Crystal record: Hf5As4 (I4/m)

This crystal was built from Hf5Bi4 (I4/m) by replacing Bi by As.

Our DFT code relaxed the cell in r2SCAN, with our DFT code's soft PAW datasets, plane waves to 500 eV, Gaussian smearing of 0.1 eV. That geometry also served for the hybrid HSE06 (our DFT code). A copy was also relaxed with PBEsol (our DFT code) and the machine-learned potential PET-OMAD-S.

Computing times, on virtual CPUs of a shared AMD EPYC server
Method | k-points | One run
r2SCAN (our DFT code) | 8×8×8 | 2.4 min on 1 CPU
r2SCAN (VASP) | 8×8×8 | not given
PBEsol (our DFT code) | 8×8×8 | 95 s on 1 CPU
HSE06 (our DFT code) | 8×8×8 | 54 s on 16 CPUs
HSE12s (our DFT code) | 8×8×8 | 63 s on 16 CPUs
PET-OMAD-S | n/a | under 1 s on 1 CPU
One run is the wall time to compute the 9-atom cell from scratch, at fixed geometry with those k-points, plus any analysis of its bands, orbitals and charges, which differs between methods.

HSE06 tends to make a metal's bands too wide and its moments too large, so a GGA is often nearer to measurement. The density of states is a broadened average over interpolated bands, and can be 20% or more from the value at the Fermi level itself.

Property | Method and value
Formation energy (eV/atom) | r2SCAN gives −0.896, PBEsol gives −0.798, PET-OMAD-S gives −0.817
Volume per atom (Å³) | r2SCAN gives 22.41, PBEsol gives 21.86, PET-OMAD-S gives 21.73
Bulk modulus (GPa) | PET-OMAD-S gives 82
Density of states at E_F (states/eV per atom) | r2SCAN gives 0.53, HSE06 gives 0.42, PBEsol gives 0.52

It has no band gap in r2SCAN, and the states at the Fermi level are mainly Hf d. It has none in HSE06 or HSE12s either.

At 0 K, PET-OMAD-S finds no imaginary vibration in a supercell of 18 atoms.

The crystal is tetragonal (I4/m). Its primitive cell in fractional coordinates:
a, b, c = 3.675, 7.632, 7.632 Å; α, β, γ = 93.32°, 103.93°, 76.07°
Hf 0 0 0
Hf 0.6154 0.0931 0.3238
Hf 0.3846 0.9069 0.6762
Hf 0.7085 0.6762 0.0931
Hf 0.2915 0.3238 0.9069
As 0.7452 0.1818 0.6723
As 0.2548 0.8182 0.3277
As 0.9271 0.3277 0.1818
As 0.0729 0.6723 0.8182